Hf3TaCN3 (P4/mmm)

Hf3TaCN3 was modelled from Hf3ZrCN3 (P4/mmm; itself made from HfN by substitution) by replacing Zr by Ta.

How was it computed?
The geometry is from r2SCAN (500 eV cutoff) under symmetry constraints. Values from PBEsol follow a separate relaxation.

Computing times, on virtual CPUs of a shared AMD EPYC server
Method | k-points | One run
r2SCAN | 11×11×4 | 60 s on 1 CPU
PBEsol | 11×11×4 | 39 s on 1 CPU
r2SCAN+D3(BJ)-ATM+SOC | 11×11×4 | 1.9 min on 1 CPU
HSE06 | 9×9×3 | 31 s on 4 CPUs
HISS | 9×9×3 | 39 s on 4 CPUs
One run is the wall time to compute the 8-atom cell from scratch, at fixed geometry with those k-points, plus any analysis of its bands, orbitals and charges, which differs between methods.

The formation energy's elemental references include diamond-cubic C. The resistivity is only the part that phonons cause in a perfect, ordered crystal, by the Boltzmann equation with harmonic phonons and no thermal expansion. In tests, half of 74 compounds measured 1.1 to 2 times r2SCAN's value, or 1.2 to 2.1 times PBEsol's, in part from their defects. A quarter measured more, carbides often several times as much, and a few about a third less than was computed. Spin-orbit coupling is left out, and can matter with Hf or Ta: in tests with Ta, W, Re, Ir and Pt, leaving it out put the resistivity 4 to 36% low. The mean over directions is the inverse of the mean conductivity, and is near a polycrystal's value.

Where are the atoms?
The crystal is tetragonal (P4/mmm). Its primitive cell in extended XYZ format, in Å:
8
Lattice="3.1853 0 0 0 3.1853 0 0 0 9.0637" pbc="T T T"
C 0 0 0
N 1.593 1.593 2.271
N 0 0 4.532
N 1.593 1.593 6.793
Ta 1.593 1.593 0
Hf 0 0 6.849
Hf 0 0 2.214
Hf 1.593 1.593 4.532

What does the calculation predict?
Method | Formation energy (eV/atom) | Volume per atom (Å³) | Resistivity from phonons at 300 K (mean over directions), in μΩ cm | Bulk modulus (GPa)
r2SCAN | −1.577 | 11.50 | n/a | n/a
PBEsol | −1.556 | 11.30 | 15.0 | 294

It has no band gap in r2SCAN, and the states at the Fermi level are mainly Hf d and Ta d. It has none in HSE06 or HISS either.

What is known of its stability?
At 0 K, r2SCAN finds an imaginary vibration in a supercell of 256 atoms, which may only come from too few k-points, though PBEsol finds no imaginary vibration in a supercell of 256 atoms.